KRhIn (F-43m)

KRhIn was built from KPtIn (F-43m; itself made from PtIn2 by substitution) by replacing Pt by Rh.

How was it computed?
VASP relaxed the cell in PBE, with PBE PAW potentials (K_sv, Rh_pv, In_d), a 500 eV cutoff, Gaussian smearing of 0.1 eV. A copy was also relaxed with the machine-learned potential SevenNet-0.

Computing times, on virtual CPUs of a shared server
Method | k-points | One run
PBE (VASP) | 10×10×10 | 72 s on 1 CPU
SevenNet-0 | n/a | under 1 s on 1 CPU
One run is the wall time to compute the 3-atom cell from scratch, at fixed geometry with those k-points, plus any analysis of its bands, orbitals and charges, which differs between methods.

The density of states is a broadened average over interpolated bands, and can be 20% or more from the value at the Fermi level itself. The Fermi velocity is from interpolated bands, which at times puts it 10 to 20% too low.

What does the calculation predict?
Formation energy (eV/atom): PBE gives 0.355, SevenNet-0 gives 0.254
Volume per atom (Å³): PBE gives 26.59, SevenNet-0 gives 26.52
Bulk modulus (GPa): SevenNet-0 gives 42
Density of states at E_F (states/eV per atom): PBE gives 0.56
Mean Fermi velocity (10⁵ m/s): PBE gives 4.3

It has no band gap in PBE, and the states at the Fermi level are mainly Rh d.

What is known of its stability?
At 0 K, SevenNet-0 finds no imaginary vibration in a supercell of 24 atoms. In PBE it is unstable against its elements.

Where are the atoms?
data_KRhIn
_symmetry_space_group_name_H-M 'F-43m'
_symmetry_Int_Tables_number 216
_cell_length_a 6.833
_cell_length_b 6.833
_cell_length_c 6.833
_cell_angle_alpha 90
_cell_angle_beta 90
_cell_angle_gamma 90
loop_
_atom_site_label
_atom_site_fract_x
_atom_site_fract_y
_atom_site_fract_z
K1 0.25 0.25 0.25
In1 0.25 0.25 0.75
Rh1 0 0 0